Crystal record: CdMg5S5Se (P3m1)

This crystal was derived from CdZn5S5Se (P3m1; itself made from ZnS by substitution) by replacing Zn by Mg.

The geometry is from r2SCAN (our DFT code, 500 eV cutoff) under symmetry constraints. Values from the hybrid HSE06 (VASP), PBEsol (our DFT code) and the machine-learned potential PET-OMAD-S follow a separate relaxation.

Computing times, on virtual CPUs of a shared AMD EPYC server
Method | k-points | One run
r2SCAN (our DFT code) | 8×8×2 | 60 s on 1 CPU
PBEsol (our DFT code) | 8×8×2 | 42 s on 1 CPU
r2SCAN+D3(BJ) (our DFT code) | 8×8×2 | 35 s on 1 CPU
r2SCAN-L (VASP) | 8×8×2 | not given
HSE06 (VASP) | 4×4×1 | not given
HSEsol (VASP) | 4×4×1 | not given
PET-OMAD-S | n/a | 1 s on 1 CPU
One run is the wall time to compute the 12-atom cell from scratch, at fixed geometry with those k-points, plus any analysis of its bands, orbitals and charges, which differs between methods. Semilocal runs correct the energies, forces and stresses of HSE06 (VASP) and HSEsol (VASP) for a coarse k-mesh, and a single run's time leaves them out.

The formation energy's elemental references include the S8 molecule. The HSE06 k-mesh is coarse, which can put its gap about 0.05 eV off.

The crystal is trigonal (P3m1). Its primitive cell in POSCAR format:
CdMg5S5Se
1.0
4.0665 0 0
-2.0332 3.5217 0
0 0 19.8705
S Mg Se Cd
5 5 1 1
Direct
0.6667 0.3333 0.4616
0.6667 0.3333 0.7858
0.3333 0.6667 0.2999
0 0 0.6239
0 0 0.1251
0.3333 0.6667 0.8248
0.6667 0.3333 0.338
0.6667 0.3333 0.6622
0 0 0.5008
0 0 0.0018
0.3333 0.6667 0.9544
0.3333 0.6667 0.1717

Cd has 4 S at 2.52 to 2.55 Å.

Property | r2SCAN | HSE06 | PBEsol | PET-OMAD-S
Band gap (eV) | 2.80 | 3.28 | 2.16 | n/a
Formation energy (eV/atom) | −1.487 | −1.386 | −1.254 | −1.250
Volume per atom (Å³) | 23.71 | 23.69 | 23.49 | 23.48
Mean static permittivity | 6.7 | n/a | 7.2 | n/a
Bulk modulus (GPa) | n/a | n/a | 56 | 55
Harmonic-mean electron mass (m_e) | 0.297 | 0.273 | 0.244 | n/a

In r2SCAN the gap is direct; the valence edge is mainly Se p and S p; the conduction edge is mainly Cd s and S s. Local-orbital rev-vdW-DF2 in the program CP2K has no result, as it failed a test of convergence.

At 0 K, r2SCAN finds no imaginary vibration at the zone centre.